Relaxed structures: Nb2Pd

In Nb2Pd, every Pd atom was replaced by Ni, Ag or Pt. Each began in the structure of Nb2Pd, and the atoms and the lattice relaxed within its symmetry.

Nb2Pd (P4/nmm), relaxed in r2SCAN (our DFT code):
{"group": "P4/nmm", "origin": 2, "cell": {"a": 3.303, "c": 9.35}, "sites": [["Nb", "2c", 0.25, 0.25, 0.2659], ["Nb", "2c", 0.25, 0.25, 0.9156], ["Pd", "2c", 0.25, 0.25, 0.5851]]}

Nb2Pd (P4/nmm), relaxed in PBEsol (our DFT code):
{"group": "P4/nmm", "origin": 2, "cell": {"a": 3.279, "c": 9.252}, "sites": [["Nb", "2c", 0.25, 0.25, 0.2662], ["Nb", "2c", 0.25, 0.25, 0.9157], ["Pd", "2c", 0.25, 0.25, 0.5844]]}

Nb2Pd (P4/nmm), relaxed in optPBE-vdW (VASP):
{"group": "P4/nmm", "origin": 2, "cell": {"a": 3.322, "c": 9.401}, "sites": [["Nb", "2c", 0.25, 0.25, 0.2644], ["Nb", "2c", 0.25, 0.25, 0.9158], ["Pd", "2c", 0.25, 0.25, 0.586]]}

Nb2Pd (P4/nmm), relaxed in r2SCAN+rVV10 (our DFT code):
{"group": "P4/nmm", "origin": 2, "cell": {"a": 3.293, "c": 9.315}, "sites": [["Nb", "2c", 0.25, 0.25, 0.2663], ["Nb", "2c", 0.25, 0.25, 0.9154], ["Pd", "2c", 0.25, 0.25, 0.5845]]}

Nb2Ni (P4/nmm), relaxed in PBEsol (our DFT code):
{"group": "P4/nmm", "origin": 2, "cell": {"a": 3.199, "c": 8.916}, "sites": [["Nb", "2c", 0.25, 0.25, 0.2825], ["Nb", "2c", 0.25, 0.25, 0.9107], ["Ni", "2c", 0.25, 0.25, 0.5734]]}

Nb2Ni (P4/nmm), relaxed in optPBE-vdW (VASP):
{"group": "P4/nmm", "origin": 2, "cell": {"a": 3.243, "c": 9.035}, "sites": [["Nb", "2c", 0.25, 0.25, 0.2817], ["Nb", "2c", 0.25, 0.25, 0.9108], ["Ni", "2c", 0.25, 0.25, 0.5745]]}

Nb2Ni (P4/nmm), relaxed in r2SCAN+rVV10 (our DFT code):
{"group": "P4/nmm", "origin": 2, "cell": {"a": 3.213, "c": 8.962}, "sites": [["Nb", "2c", 0.25, 0.25, 0.2835], ["Nb", "2c", 0.25, 0.25, 0.9105], ["Ni", "2c", 0.25, 0.25, 0.5732]]}

Nb2Ag (P4/nmm), relaxed in optPBE-vdW (VASP):
{"group": "P4/nmm", "origin": 2, "cell": {"a": 3.371, "c": 9.561}, "sites": [["Ag", "2c", 0.25, 0.25, 0.5798], ["Nb", "2c", 0.25, 0.25, 0.2486], ["Nb", "2c", 0.25, 0.25, 0.9155]]}

Nb2Ag (P4/nmm), relaxed in r2SCAN+rVV10 (our DFT code):
{"group": "P4/nmm", "origin": 2, "cell": {"a": 3.341, "c": 9.457}, "sites": [["Ag", "2c", 0.25, 0.25, 0.578], ["Nb", "2c", 0.25, 0.25, 0.2515], ["Nb", "2c", 0.25, 0.25, 0.9156]]}

Nb2Pt (P4/nmm), relaxed in PBEsol (our DFT code):
{"group": "P4/nmm", "origin": 2, "cell": {"a": 3.326, "c": 9.126}, "sites": [["Nb", "2c", 0.25, 0.25, 0.2691], ["Nb", "2c", 0.25, 0.25, 0.9172], ["Pt", "2c", 0.25, 0.25, 0.5877]]}

Nb2Pt (P4/nmm), relaxed in optPBE-vdW (VASP):
{"group": "P4/nmm", "origin": 2, "cell": {"a": 3.37, "c": 9.26}, "sites": [["Nb", "2c", 0.25, 0.25, 0.268], ["Nb", "2c", 0.25, 0.25, 0.9175], ["Pt", "2c", 0.25, 0.25, 0.5902]]}

Nb2Pt (P4/nmm), relaxed in r2SCAN+rVV10 (our DFT code):
{"group": "P4/nmm", "origin": 2, "cell": {"a": 3.342, "c": 9.168}, "sites": [["Nb", "2c", 0.25, 0.25, 0.2696], ["Nb", "2c", 0.25, 0.25, 0.9173], ["Pt", "2c", 0.25, 0.25, 0.5885]]}

Nb2Ni (P4/nmm), held on the lattice of Nb2Pd, relaxed in r2SCAN (our DFT code):
{"group": "P4/nmm", "origin": 2, "cell": {"a": 3.303, "c": 9.351}, "sites": [["Nb", "2c", 0.25, 0.25, 0.2839], ["Nb", "2c", 0.25, 0.25, 0.9107], ["Ni", "2c", 0.25, 0.25, 0.5758]]}

Nb2Ni (P4/nmm), held on the lattice of Nb2Pd, relaxed in PBEsol (our DFT code):
{"group": "P4/nmm", "origin": 2, "cell": {"a": 3.279, "c": 9.252}, "sites": [["Nb", "2c", 0.25, 0.25, 0.283], ["Nb", "2c", 0.25, 0.25, 0.9107], ["Ni", "2c", 0.25, 0.25, 0.5752]]}

Nb2Ni (P4/nmm), held on the lattice of Nb2Pd, relaxed in optPBE-vdW (VASP):
{"group": "P4/nmm", "origin": 2, "cell": {"a": 3.322, "c": 9.401}, "sites": [["Nb", "2c", 0.25, 0.25, 0.2814], ["Nb", "2c", 0.25, 0.25, 0.9109], ["Ni", "2c", 0.25, 0.25, 0.5771]]}

Nb2Ni (P4/nmm), held on the lattice of Nb2Pd, relaxed in r2SCAN+rVV10 (our DFT code):
{"group": "P4/nmm", "origin": 2, "cell": {"a": 3.293, "c": 9.314}, "sites": [["Nb", "2c", 0.25, 0.25, 0.2841], ["Nb", "2c", 0.25, 0.25, 0.9105], ["Ni", "2c", 0.25, 0.25, 0.5753]]}
